Crystal record: SnPtSe2S2 (Cm)

SnPtSe2S2 was derived from SnPtSe4 (C2/m; itself made from SnSe2 by substitution) by making a 1 + 1 superlattice of Se and S (100) planes ({0001} on the underlying hexagonal axes).

How was it computed?
Structure relaxed by rev-vdW-DF2 in the program VASP. Also run on that structure: r2SCAN (GPAW).

Computing times, on virtual CPUs of a shared server
Method | k-points | One run
rev-vdW-DF2 (VASP) | 7×4×7 | not given
r2SCAN (GPAW) | 7×4×7 | 4.6 min on 8 CPUs
One run is the wall time to compute the 6-atom cell from scratch, at fixed geometry with those k-points, plus any analysis of its bands, orbitals and charges, which differs between methods.

Spin-orbit coupling is left out of the properties listed below, though the crystal holds Pt. The formation energy's elemental references include the S8 molecule. In rev-vdW-DF2, the conduction edge lies off the points of symmetry and was only roughly located, which at times puts the electron mass 10% or more off.

Where are the atoms?
data_SnPtSe2S2
_symmetry_space_group_name_H-M 'Cm'
_symmetry_Int_Tables_number 8
_cell_length_a 12.888
_cell_length_b 3.72
_cell_length_c 6.43
_cell_angle_alpha 90
_cell_angle_beta 118.95
_cell_angle_gamma 90
loop_
_atom_site_label
_atom_site_fract_x
_atom_site_fract_y
_atom_site_fract_z
S1 0.1182 0 0.4703
Se1 0.8767 0 0.5272
S2 0.6259 0 0.9318
Se2 0.3694 0 0.0598
Sn1 0.0071 0 0.0082
Pt1 0.5028 0 0.5027

Sn has 3 S at 2.60 and 3 Se at 2.70 to 2.71 Å; Pt has 3 S at 2.43 to 2.45 and 3 Se at 2.51 to 2.52 Å.

What does the calculation predict?
Method | Band gap (eV) | Formation energy (eV/atom) | Volume per atom (Å³) | Harmonic-mean electron mass (m_e)
rev-vdW-DF2 | 0.31 | −0.427 | 22.48 | 0.356
r2SCAN | 0.52 | n/a | n/a | n/a

In rev-vdW-DF2 the gap is indirect; the valence edge is mainly S p and Se p.